Relaxed structures: PtMo3Se8

One point defect at a time was put into PtMo3Se8: Mo vacancy (site 2 of 3); Se vacancy (site 1 of 4). The perfect cell has 24 atoms. Its lattice was held, and the atoms relaxed.

A neutral Mo vacancy (site 2 of 3) in PtMo3Se8 (Pmm2), 24-atom cell, relaxed in rVV10:
{"group": "Amm2", "cell": {"a": 13.057, "b": 6.771, "c": 11.816}, "sites": [["Mo", "2a", 0, 0, 0.3426], ["Mo", "2a", 0, 0, 0.8433], ["Mo", "2b", 0.5, 0, 0.138], ["Mo", "4d", 0, 0.2499, 0.0925], ["Pt", "4e", 0.5, 0.2366, 0.4365], ["Se", "4c", 0.128, 0, 0.6771], ["Se", "4c", 0.1281, 0, 0.1762], ["Se", "4c", 0.3833, 0, 0.321], ["Se", "4c", 0.4089, 0, 0.7809], ["Se", "8f", 0.1286, 0.2499, 0.9261], ["Se", "8f", 0.3654, 0.2498, 0.5894]]}

A neutral Se vacancy (site 1 of 4) in PtMo3Se8 (Pmm2), 24-atom cell, relaxed in rVV10:
23
Lattice="0 -6.7713 0 5.9082 3.3856 0 0 0 13.0574" pbc="T T T"
Mo 1.01 -5.083 0.018
Mo 3.961 -3.386 0.023
Mo 1.01 -1.688 0.018
Mo 3.956 0 0.017
Se 1.986 -3.386 1.689
Se 4.952 -1.686 1.69
Se 1.996 0 1.703
Se 4.952 1.686 1.69
Se 3.924 -3.386 4.61
Se 0.782 -5.093 5.021
Se 0.782 -1.679 5.021
Pt 2.188 -3.386 6.496
Mo 4.603 -1.851 6.522
Pt 2.341 0 6.481
Mo 4.603 1.851 6.522
Se 0.861 -5.088 8.055
Se 0.861 -1.683 8.055
Se 4.114 0 8.201
Se 4.083 -3.386 8.41
Se 1.995 -3.386 11.402
Se 4.952 -1.691 11.408
Se 1.995 0 11.393
Se 4.952 1.691 11.408
